Relaxed structures: Zr3Al3C5

Hydrostatic pressure was applied to Zr3Al3C5. The atoms and the lattice relaxed at each pressure.

Zr3Al3C5 (P63/mmc), at 1.5 GPa, relaxed in r2SCAN (VASP):
{"group": "P6_3/mmc", "cell": {"a": 3.341, "c": 27.553}, "sites": [["Al", "2b", 0, 0, 0.25], ["Al", "4f", "1/3", "2/3", 0.1775], ["C", "2c", "1/3", "2/3", 0.25], ["C", "4e", 0, 0, 0.1527], ["C", "4f", "1/3", "2/3", 0.0502], ["Zr", "2a", 0, 0, 0], ["Zr", "4f", "1/3", "2/3", 0.5957]]}

Zr3Al3C5 (P63/mmc), at 1.5 GPa, relaxed in PBEsol (VASP):
{"group": "P6_3/mmc", "cell": {"a": 3.328, "c": 27.392}, "sites": [["Al", "2b", 0, 0, 0.25], ["Al", "4f", "1/3", "2/3", 0.1768], ["C", "2c", "1/3", "2/3", 0.25], ["C", "4e", 0, 0, 0.1516], ["C", "4f", "1/3", "2/3", 0.0498], ["Zr", "2a", 0, 0, 0], ["Zr", "4f", "1/3", "2/3", 0.5953]]}

Zr3Al3C5 (P63/mmc), at 3 GPa, relaxed in r2SCAN (VASP):
{"group": "P6_3/mmc", "cell": {"a": 3.333, "c": 27.48}, "sites": [["Al", "2b", 0, 0, 0.25], ["Al", "4f", "1/3", "2/3", 0.1776], ["C", "2c", "1/3", "2/3", 0.25], ["C", "4e", 0, 0, 0.1527], ["C", "4f", "1/3", "2/3", 0.0503], ["Zr", "2a", 0, 0, 0], ["Zr", "4f", "1/3", "2/3", 0.5958]]}

Zr3Al3C5 (P63/mmc), at 3 GPa, relaxed in PBEsol (VASP):
{"group": "P6_3/mmc", "cell": {"a": 3.321, "c": 27.317}, "sites": [["Al", "2b", 0, 0, 0.25], ["Al", "4f", "1/3", "2/3", 0.1769], ["C", "2c", "1/3", "2/3", 0.25], ["C", "4e", 0, 0, 0.1517], ["C", "4f", "1/3", "2/3", 0.0499], ["Zr", "2a", 0, 0, 0], ["Zr", "4f", "1/3", "2/3", 0.5954]]}

Zr3Al3C5 (P63/mmc), at 4.5 GPa, relaxed in r2SCAN (VASP):
{"group": "P6_3/mmc", "cell": {"a": 3.326, "c": 27.408}, "sites": [["Al", "2b", 0, 0, 0.25], ["Al", "4f", "1/3", "2/3", 0.1776], ["C", "2c", "1/3", "2/3", 0.25], ["C", "4e", 0, 0, 0.1528], ["C", "4f", "1/3", "2/3", 0.0503], ["Zr", "2a", 0, 0, 0], ["Zr", "4f", "1/3", "2/3", 0.5958]]}

Zr3Al3C5 (P63/mmc), at 4.5 GPa, relaxed in PBEsol (VASP):
{"group": "P6_3/mmc", "cell": {"a": 3.314, "c": 27.245}, "sites": [["Al", "2b", 0, 0, 0.25], ["Al", "4f", "1/3", "2/3", 0.1769], ["C", "2c", "1/3", "2/3", 0.25], ["C", "4e", 0, 0, 0.1517], ["C", "4f", "1/3", "2/3", 0.0499], ["Zr", "2a", 0, 0, 0], ["Zr", "4f", "1/3", "2/3", 0.5955]]}

Zr3Al3C5 (P63/mmc), at 6 GPa, relaxed in r2SCAN (VASP):
{"group": "P6_3/mmc", "cell": {"a": 3.32, "c": 27.34}, "sites": [["Al", "2b", 0, 0, 0.25], ["Al", "4f", "1/3", "2/3", 0.1776], ["C", "2c", "1/3", "2/3", 0.25], ["C", "4e", 0, 0, 0.1529], ["C", "4f", "1/3", "2/3", 0.0503], ["Zr", "2a", 0, 0, 0], ["Zr", "4f", "1/3", "2/3", 0.5959]]}

Zr3Al3C5 (P63/mmc), at 6 GPa, relaxed in PBEsol (VASP):
{"group": "P6_3/mmc", "cell": {"a": 3.307, "c": 27.176}, "sites": [["Al", "2b", 0, 0, 0.25], ["Al", "4f", "1/3", "2/3", 0.177], ["C", "2c", "1/3", "2/3", 0.25], ["C", "4e", 0, 0, 0.1518], ["C", "4f", "1/3", "2/3", 0.0499], ["Zr", "2a", 0, 0, 0], ["Zr", "4f", "1/3", "2/3", 0.5956]]}
